Relaxed structures: ZnIn2TiO6

In ZnIn2TiO6, a fraction x of the In atoms was replaced by Al. Every composition used one cell of 10 atoms with 2 of these sites, and the atoms and the lattice relaxed.

ZnIn2TiO6 (R3), relaxed in LDA+U (our DFT code):
{"group": "R3", "cell": {"a": 5.261, "c": 13.954}, "sites": [["In", "3a", 0, 0, 0.2572], ["In", "3a", 0, 0, 0.757], ["O", "9b", 0.0043, 0.3738, 0.8148], ["O", "9b", 0.019, 0.7205, 0.6432], ["Ti", "3a", 0, 0, 0.5431], ["Zn", "3a", 0, 0, 0.0335]]}

ZnIn2TiO6 (R3), relaxed in r2SCAN+D3(BJ) (our DFT code):
{"group": "R3", "cell": {"a": 5.298, "c": 14.105}, "sites": [["In", "3a", 0, 0, 0.2564], ["In", "3a", 0, 0, 0.7559], ["O", "9b", 0.0014, 0.371, 0.8159], ["O", "9b", 0.0172, 0.7187, 0.6439], ["Ti", "3a", 0, 0, 0.5425], ["Zn", "3a", 0, 0, 0.0306]]}

ZnIn2TiO6 (R3), relaxed in mBEEF (VASP):
{"group": "R3", "cell": {"a": 5.341, "c": 14.704}, "sites": [["In", "3a", 0, 0, 0.2464], ["In", "3a", 0, 0, 0.7511], ["O", "9b", 0.012, 0.3592, 0.1748], ["O", "9b", 0.0446, 0.6698, 0.0197], ["Ti", "3a", 0, 0, 0.4549], ["Zn", "3a", 0, 0, 0.9989]]}

ZnIn2TiO6 (R3), relaxed in LDA (CP2K):
{"group": "R3", "cell": {"a": 5.278, "c": 13.971}, "sites": [["In", "3a", 0, 0, 0.2583], ["In", "3a", 0, 0, 0.7573], ["O", "9b", 0.0021, 0.3744, 0.8152], ["O", "9b", 0.0205, 0.7219, 0.6434], ["Ti", "3a", 0, 0, 0.542], ["Zn", "3a", 0, 0, 0.0316]]}

ZnAlInTiO6 (R3), relaxed in PBEsol (VASP):
{"group": "R3", "cell": {"a": 5.162, "c": 13.619}, "sites": [["Al", "3a", 0, 0, 0.7459], ["In", "3a", 0, 0, 0.2546], ["O", "9b", 0.0076, 0.7262, 0.6511], ["O", "9b", 0.009, 0.3377, 0.4817], ["Ti", "3a", 0, 0, 0.538], ["Zn", "3a", 0, 0, 0.0281]]}

ZnAlInTiO6 (R3), relaxed in LDA+U (our DFT code):
{"group": "R3", "cell": {"a": 5.109, "c": 13.474}, "sites": [["Al", "3a", 0, 0, 0.7462], ["In", "3a", 0, 0, 0.2554], ["O", "9b", 0.006, 0.3387, 0.4806], ["O", "9b", 0.0094, 0.7271, 0.6503], ["Ti", "3a", 0, 0, 0.5384], ["Zn", "3a", 0, 0, 0.0322]]}

ZnAlInTiO6 (R3), relaxed in r2SCAN+D3(BJ) (our DFT code):
{"group": "R3", "cell": {"a": 5.143, "c": 13.574}, "sites": [["Al", "3a", 0, 0, 0.7455], ["In", "3a", 0, 0, 0.2545], ["O", "9b", 0.0073, 0.7253, 0.6511], ["O", "9b", 0.0087, 0.3385, 0.4815], ["Ti", "3a", 0, 0, 0.5381], ["Zn", "3a", 0, 0, 0.0291]]}

ZnAlInTiO6 (R3), relaxed in mBEEF (VASP):
{"group": "R3", "cell": {"a": 5.174, "c": 13.699}, "sites": [["Al", "3a", 0, 0, 0.2538], ["In", "3a", 0, 0, 0.7491], ["O", "9b", 0.006, 0.3494, 0.8491], ["O", "9b", 0.0562, 0.668, 0.014], ["Ti", "3a", 0, 0, 0.4608], ["Zn", "3a", 0, 0, 0.982]]}

ZnAlInTiO6 (R3), relaxed in LDA (CP2K):
{"group": "R3", "cell": {"a": 5.122, "c": 13.478}, "sites": [["Al", "3a", 0, 0, 0.2541], ["In", "3a", 0, 0, 0.7444], ["O", "9b", 0.004, 0.3417, 0.8521], ["O", "9b", 0.0616, 0.6769, 0.0157], ["Ti", "3a", 0, 0, 0.4625], ["Zn", "3a", 0, 0, 0.9705]]}

ZnAl2TiO6 (R3), relaxed in PBEsol (VASP):
{"group": "R3", "cell": {"a": 4.935, "c": 13.26}, "sites": [["Al", "3a", 0, 0, 0.2467], ["Al", "3a", 0, 0, 0.7464], ["O", "9b", 0.0283, 0.344, 0.8206], ["O", "9b", 0.059, 0.7045, 0.3159], ["Ti", "3a", 0, 0, 0.5387], ["Zn", "3a", 0, 0, 0.0237]]}

ZnAl2TiO6 (R3), relaxed in LDA+U (our DFT code):
{"group": "R3", "cell": {"a": 4.892, "c": 13.13}, "sites": [["Al", "3a", 0, 0, 0.2465], ["Al", "3a", 0, 0, 0.7469], ["O", "9b", 0.0305, 0.3448, 0.82], ["O", "9b", 0.0583, 0.7038, 0.3155], ["Ti", "3a", 0, 0, 0.5392], ["Zn", "3a", 0, 0, 0.0259]]}

ZnAl2TiO6 (R3), relaxed in r2SCAN+D3(BJ) (our DFT code):
{"group": "R3", "cell": {"a": 4.916, "c": 13.204}, "sites": [["Al", "3a", 0, 0, 0.2537], ["Al", "3a", 0, 0, 0.7532], ["O", "9b", 0.0105, 0.3624, 0.513], ["O", "9b", 0.0203, 0.6283, 0.0175], ["Ti", "3a", 0, 0, 0.4612], ["Zn", "3a", 0, 0, 0.9755]]}

ZnAl2TiO6 (R3), relaxed in LDA (CP2K):
{"group": "R3", "cell": {"a": 4.89, "c": 13.122}, "sites": [["Al", "3a", 0, 0, 0.2468], ["Al", "3a", 0, 0, 0.7463], ["O", "9b", 0.0292, 0.3444, 0.8207], ["O", "9b", 0.0588, 0.7042, 0.316], ["Ti", "3a", 0, 0, 0.5383], ["Zn", "3a", 0, 0, 0.0237]]}
